Relaxed structures: PbHg3SSe3

Biaxial strain was applied to PbHg3SSe3 in the (0001) plane. Positive strain is tensile. Indices refer to the conventional cell of the ordered crystal (P3m1). The atoms and the rest of the lattice relaxed, so that the only stress is the imposed one.

PbHg3SSe3 (P3m1), unstable to distortion according to a learned potential, relaxed in optB88-vdW (VASP):
{"group": "P3m1", "cell": {"a": 4.386, "c": 15.21}, "sites": [["Hg", "1b", "1/3", "2/3", 0.9973], ["Hg", "1c", "2/3", "1/3", 0.2366], ["Hg", "1c", "2/3", "1/3", 0.7583], ["Pb", "1b", "1/3", "2/3", 0.5122], ["S", "1b", "1/3", "2/3", 0.7115], ["Se", "1b", "1/3", "2/3", 0.1786], ["Se", "1c", "2/3", "1/3", 0.4178], ["Se", "1c", "2/3", "1/3", 0.9395]]}

PbHg3SSe3 (P3m1), unstable to distortion according to a learned potential, relaxed in vdW-DF3-opt2 (Quantum ESPRESSO):
{"group": "P3m1", "cell": {"a": 4.353, "c": 15.112}, "sites": [["Hg", "1b", "1/3", "2/3", 0.9972], ["Hg", "1c", "2/3", "1/3", 0.236], ["Hg", "1c", "2/3", "1/3", 0.7586], ["Pb", "1b", "1/3", "2/3", 0.5119], ["S", "1b", "1/3", "2/3", 0.7127], ["Se", "1b", "1/3", "2/3", 0.1785], ["Se", "1c", "2/3", "1/3", 0.417], ["Se", "1c", "2/3", "1/3", 0.9399]]}

PbHg3SSe3 (P3m1), unstable to distortion according to a learned potential, relaxed in vdW-DF (SIESTA):
{"group": "P3m1", "cell": {"a": 4.502, "c": 15.46}, "sites": [["Hg", "1b", "1/3", "2/3", 0.9959], ["Hg", "1c", "2/3", "1/3", 0.2357], ["Hg", "1c", "2/3", "1/3", 0.7581], ["Pb", "1b", "1/3", "2/3", 0.5122], ["S", "1b", "1/3", "2/3", 0.7125], ["Se", "1b", "1/3", "2/3", 0.1786], ["Se", "1c", "2/3", "1/3", 0.4184], ["Se", "1c", "2/3", "1/3", 0.9402]]}

PbHg3SSe3 (P3m1), -1.5% biaxial strain in the (0001) plane, relaxed in HSE06 (VASP):
{"group": "P3m1", "cell": {"a": 4.276, "c": 15.343}, "sites": [["Hg", "1b", "1/3", "2/3", 0.9987], ["Hg", "1c", "2/3", "1/3", 0.2358], ["Hg", "1c", "2/3", "1/3", 0.7613], ["Pb", "1b", "1/3", "2/3", 0.51], ["S", "1b", "1/3", "2/3", 0.7131], ["Se", "1b", "1/3", "2/3", 0.1776], ["Se", "1c", "2/3", "1/3", 0.4147], ["Se", "1c", "2/3", "1/3", 0.9405]]}

PbHg3SSe3 (P3m1), -1.5% biaxial strain in the (0001) plane, relaxed in PBEsol (ABINIT):
{"group": "P3m1", "cell": {"a": 4.245, "c": 15.168}, "sites": [["Hg", "1b", "1/3", "2/3", 0.9991], ["Hg", "1c", "2/3", "1/3", 0.2374], ["Hg", "1c", "2/3", "1/3", 0.7602], ["Pb", "1b", "1/3", "2/3", 0.5122], ["S", "1b", "1/3", "2/3", 0.7122], ["Se", "1b", "1/3", "2/3", 0.1769], ["Se", "1c", "2/3", "1/3", 0.4149], ["Se", "1c", "2/3", "1/3", 0.9388]]}

PbHg3SSe3 (P3m1), -1.5% biaxial strain in the (0001) plane, relaxed in r2SCAN (VASP):
{"group": "P3m1", "cell": {"a": 4.28, "c": 15.34}, "sites": [["Hg", "1b", "1/3", "2/3", 0.9989], ["Hg", "1c", "2/3", "1/3", 0.2365], ["Hg", "1c", "2/3", "1/3", 0.761], ["Pb", "1b", "1/3", "2/3", 0.511], ["S", "1b", "1/3", "2/3", 0.7125], ["Se", "1b", "1/3", "2/3", 0.1773], ["Se", "1c", "2/3", "1/3", 0.4148], ["Se", "1c", "2/3", "1/3", 0.9397]]}

PbHg3SSe3 (P3m1), -1.5% biaxial strain in the (0001) plane, relaxed in vdW-DF3-opt2 (Quantum ESPRESSO):
{"group": "P3m1", "cell": {"a": 4.287, "c": 15.335}, "sites": [["Hg", "1b", "1/3", "2/3", 0.9991], ["Hg", "1c", "2/3", "1/3", 0.238], ["Hg", "1c", "2/3", "1/3", 0.7597], ["Pb", "1b", "1/3", "2/3", 0.5124], ["S", "1b", "1/3", "2/3", 0.7111], ["Se", "1b", "1/3", "2/3", 0.177], ["Se", "1c", "2/3", "1/3", 0.4159], ["Se", "1c", "2/3", "1/3", 0.9384]]}

PbHg3SSe3 (P3m1), -1.5% biaxial strain in the (0001) plane, relaxed in vdW-DF (SIESTA):
{"group": "P3m1", "cell": {"a": 4.433, "c": 15.683}, "sites": [["Hg", "1b", "1/3", "2/3", 0.9978], ["Hg", "1c", "2/3", "1/3", 0.2376], ["Hg", "1c", "2/3", "1/3", 0.7591], ["Pb", "1b", "1/3", "2/3", 0.5127], ["S", "1b", "1/3", "2/3", 0.7109], ["Se", "1b", "1/3", "2/3", 0.1775], ["Se", "1c", "2/3", "1/3", 0.4173], ["Se", "1c", "2/3", "1/3", 0.9387]]}

PbHg3SSe3 (P3m1), -3% biaxial strain in the (0001) plane, relaxed in HSE06 (VASP):
{"group": "P3m1", "cell": {"a": 4.211, "c": 15.534}, "sites": [["Hg", "1b", "1/3", "2/3", 0.0004], ["Hg", "1c", "2/3", "1/3", 0.2378], ["Hg", "1c", "2/3", "1/3", 0.7623], ["Pb", "1b", "1/3", "2/3", 0.5107], ["S", "1b", "1/3", "2/3", 0.7115], ["Se", "1b", "1/3", "2/3", 0.1763], ["Se", "1c", "2/3", "1/3", 0.4138], ["Se", "1c", "2/3", "1/3", 0.9389]]}

PbHg3SSe3 (P3m1), -3% biaxial strain in the (0001) plane, relaxed in PBEsol (ABINIT):
{"group": "P3m1", "cell": {"a": 4.181, "c": 15.377}, "sites": [["Hg", "1b", "1/3", "2/3", 0.001], ["Hg", "1c", "2/3", "1/3", 0.2396], ["Hg", "1c", "2/3", "1/3", 0.7614], ["Pb", "1b", "1/3", "2/3", 0.5128], ["S", "1b", "1/3", "2/3", 0.7104], ["Se", "1b", "1/3", "2/3", 0.1755], ["Se", "1c", "2/3", "1/3", 0.4139], ["Se", "1c", "2/3", "1/3", 0.9372]]}

PbHg3SSe3 (P3m1), -3% biaxial strain in the (0001) plane, relaxed in r2SCAN (VASP):
{"group": "P3m1", "cell": {"a": 4.215, "c": 15.543}, "sites": [["Hg", "1b", "1/3", "2/3", 0.0007], ["Hg", "1c", "2/3", "1/3", 0.2387], ["Hg", "1c", "2/3", "1/3", 0.7621], ["Pb", "1b", "1/3", "2/3", 0.5116], ["S", "1b", "1/3", "2/3", 0.7107], ["Se", "1b", "1/3", "2/3", 0.1759], ["Se", "1c", "2/3", "1/3", 0.4139], ["Se", "1c", "2/3", "1/3", 0.9381]]}

PbHg3SSe3 (P3m1), -3% biaxial strain in the (0001) plane, relaxed in vdW-DF3-opt2 (Quantum ESPRESSO):
{"group": "P3m1", "cell": {"a": 4.222, "c": 15.541}, "sites": [["Hg", "1b", "1/3", "2/3", 0.0011], ["Hg", "1c", "2/3", "1/3", 0.2402], ["Hg", "1c", "2/3", "1/3", 0.761], ["Pb", "1b", "1/3", "2/3", 0.513], ["S", "1b", "1/3", "2/3", 0.7091], ["Se", "1b", "1/3", "2/3", 0.1756], ["Se", "1c", "2/3", "1/3", 0.4149], ["Se", "1c", "2/3", "1/3", 0.9367]]}

PbHg3SSe3 (P3m1), -3% biaxial strain in the (0001) plane, relaxed in vdW-DF (SIESTA):
{"group": "P3m1", "cell": {"a": 4.366, "c": 15.892}, "sites": [["Hg", "1b", "1/3", "2/3", 0.9995], ["Hg", "1c", "2/3", "1/3", 0.2394], ["Hg", "1c", "2/3", "1/3", 0.7604], ["Pb", "1b", "1/3", "2/3", 0.5133], ["S", "1b", "1/3", "2/3", 0.7093], ["Se", "1b", "1/3", "2/3", 0.1763], ["Se", "1c", "2/3", "1/3", 0.4162], ["Se", "1c", "2/3", "1/3", 0.9373]]}

PbHg3SSe3 (P3m1), -4.5% biaxial strain in the (0001) plane, relaxed in HSE06 (VASP):
{"group": "P3m1", "cell": {"a": 4.146, "c": 15.715}, "sites": [["Hg", "1b", "1/3", "2/3", 0.0022], ["Hg", "1c", "2/3", "1/3", 0.2402], ["Hg", "1c", "2/3", "1/3", 0.7633], ["Pb", "1b", "1/3", "2/3", 0.5114], ["S", "1b", "1/3", "2/3", 0.7094], ["Se", "1b", "1/3", "2/3", 0.175], ["Se", "1c", "2/3", "1/3", 0.413], ["Se", "1c", "2/3", "1/3", 0.9372]]}

PbHg3SSe3 (P3m1), -4.5% biaxial strain in the (0001) plane, relaxed in PBEsol (ABINIT):
{"group": "P3m1", "cell": {"a": 4.116, "c": 15.574}, "sites": [["Hg", "1b", "1/3", "2/3", 0.0029], ["Hg", "1c", "2/3", "1/3", 0.2419], ["Hg", "1c", "2/3", "1/3", 0.7627], ["Pb", "1b", "1/3", "2/3", 0.5134], ["S", "1b", "1/3", "2/3", 0.7081], ["Se", "1b", "1/3", "2/3", 0.1741], ["Se", "1c", "2/3", "1/3", 0.413], ["Se", "1c", "2/3", "1/3", 0.9355]]}

PbHg3SSe3 (P3m1), -4.5% biaxial strain in the (0001) plane, relaxed in r2SCAN (VASP):
{"group": "P3m1", "cell": {"a": 4.149, "c": 15.734}, "sites": [["Hg", "1b", "1/3", "2/3", 0.0027], ["Hg", "1c", "2/3", "1/3", 0.2412], ["Hg", "1c", "2/3", "1/3", 0.7633], ["Pb", "1b", "1/3", "2/3", 0.5123], ["S", "1b", "1/3", "2/3", 0.7083], ["Se", "1b", "1/3", "2/3", 0.1746], ["Se", "1c", "2/3", "1/3", 0.4131], ["Se", "1c", "2/3", "1/3", 0.9362]]}

PbHg3SSe3 (P3m1), -4.5% biaxial strain in the (0001) plane, relaxed in optB88-vdW (VASP):
{"group": "P3m1", "cell": {"a": 4.189, "c": 15.851}, "sites": [["Hg", "1b", "1/3", "2/3", 0.003], ["Hg", "1c", "2/3", "1/3", 0.243], ["Hg", "1c", "2/3", "1/3", 0.7621], ["Pb", "1b", "1/3", "2/3", 0.5139], ["S", "1b", "1/3", "2/3", 0.7059], ["Se", "1b", "1/3", "2/3", 0.1745], ["Se", "1c", "2/3", "1/3", 0.4147], ["Se", "1c", "2/3", "1/3", 0.9347]]}

PbHg3SSe3 (P3m1), -4.5% biaxial strain in the (0001) plane, relaxed in vdW-DF3-opt2 (Quantum ESPRESSO):
{"group": "P3m1", "cell": {"a": 4.157, "c": 15.742}, "sites": [["Hg", "1b", "1/3", "2/3", 0.0031], ["Hg", "1c", "2/3", "1/3", 0.2427], ["Hg", "1c", "2/3", "1/3", 0.7624], ["Pb", "1b", "1/3", "2/3", 0.5136], ["S", "1b", "1/3", "2/3", 0.7067], ["Se", "1b", "1/3", "2/3", 0.1743], ["Se", "1c", "2/3", "1/3", 0.414], ["Se", "1c", "2/3", "1/3", 0.9349]]}

PbHg3SSe3 (P3m1), -4.5% biaxial strain in the (0001) plane, relaxed in vdW-DF (SIESTA):
{"group": "P3m1", "cell": {"a": 4.298, "c": 16.112}, "sites": [["Hg", "1b", "1/3", "2/3", 0.0013], ["Hg", "1c", "2/3", "1/3", 0.2416], ["Hg", "1c", "2/3", "1/3", 0.7616], ["Pb", "1b", "1/3", "2/3", 0.514], ["S", "1b", "1/3", "2/3", 0.7072], ["Se", "1b", "1/3", "2/3", 0.175], ["Se", "1c", "2/3", "1/3", 0.4154], ["Se", "1c", "2/3", "1/3", 0.9356]]}

PbHg3SSe3 (P3m1), -4.5% biaxial strain in the (0001) plane, other dimensions held, relaxed in HSE06 (VASP):
{"group": "P3m1", "cell": {"a": 4.146, "c": 15.145}, "sites": [["Hg", "1b", "1/3", "2/3", 0.001], ["Hg", "1c", "2/3", "1/3", 0.2398], ["Hg", "1c", "2/3", "1/3", 0.7615], ["Pb", "1b", "1/3", "2/3", 0.5135], ["S", "1b", "1/3", "2/3", 0.7093], ["Se", "1b", "1/3", "2/3", 0.1756], ["Se", "1c", "2/3", "1/3", 0.4141], ["Se", "1c", "2/3", "1/3", 0.9369]]}

PbHg3SSe3 (P3m1), -4.5% biaxial strain in the (0001) plane, other dimensions held, relaxed in PBEsol (ABINIT):
{"group": "P3m1", "cell": {"a": 4.116, "c": 14.959}, "sites": [["Hg", "1b", "1/3", "2/3", 0.001], ["Hg", "1c", "2/3", "1/3", 0.2409], ["Hg", "1c", "2/3", "1/3", 0.7602], ["Pb", "1b", "1/3", "2/3", 0.5154], ["S", "1b", "1/3", "2/3", 0.7091], ["Se", "1b", "1/3", "2/3", 0.1751], ["Se", "1c", "2/3", "1/3", 0.4144], ["Se", "1c", "2/3", "1/3", 0.9356]]}

PbHg3SSe3 (P3m1), -4.5% biaxial strain in the (0001) plane, other dimensions held, relaxed in r2SCAN (VASP):
{"group": "P3m1", "cell": {"a": 4.149, "c": 15.138}, "sites": [["Hg", "1b", "1/3", "2/3", 0.0012], ["Hg", "1c", "2/3", "1/3", 0.2404], ["Hg", "1c", "2/3", "1/3", 0.7611], ["Pb", "1b", "1/3", "2/3", 0.5144], ["S", "1b", "1/3", "2/3", 0.7089], ["Se", "1b", "1/3", "2/3", 0.1753], ["Se", "1c", "2/3", "1/3", 0.4142], ["Se", "1c", "2/3", "1/3", 0.9362]]}

PbHg3SSe3 (P3m1), -4.5% biaxial strain in the (0001) plane, other dimensions held, relaxed in vdW-DF3-opt2 (Quantum ESPRESSO):
{"group": "P3m1", "cell": {"a": 4.157, "c": 15.113}, "sites": [["Hg", "1b", "1/3", "2/3", 0.001], ["Hg", "1c", "2/3", "1/3", 0.2414], ["Hg", "1c", "2/3", "1/3", 0.7599], ["Pb", "1b", "1/3", "2/3", 0.5155], ["S", "1b", "1/3", "2/3", 0.7082], ["Se", "1b", "1/3", "2/3", 0.1751], ["Se", "1c", "2/3", "1/3", 0.4153], ["Se", "1c", "2/3", "1/3", 0.9352]]}

PbHg3SSe3 (P3m1), -4.5% biaxial strain in the (0001) plane, other dimensions held, relaxed in vdW-DF (SIESTA):
{"group": "P3m1", "cell": {"a": 4.298, "c": 15.465}, "sites": [["Hg", "1b", "1/3", "2/3", 0.9996], ["Hg", "1c", "2/3", "1/3", 0.2405], ["Hg", "1c", "2/3", "1/3", 0.7592], ["Pb", "1b", "1/3", "2/3", 0.5155], ["S", "1b", "1/3", "2/3", 0.7085], ["Se", "1b", "1/3", "2/3", 0.1759], ["Se", "1c", "2/3", "1/3", 0.4166], ["Se", "1c", "2/3", "1/3", 0.9359]]}
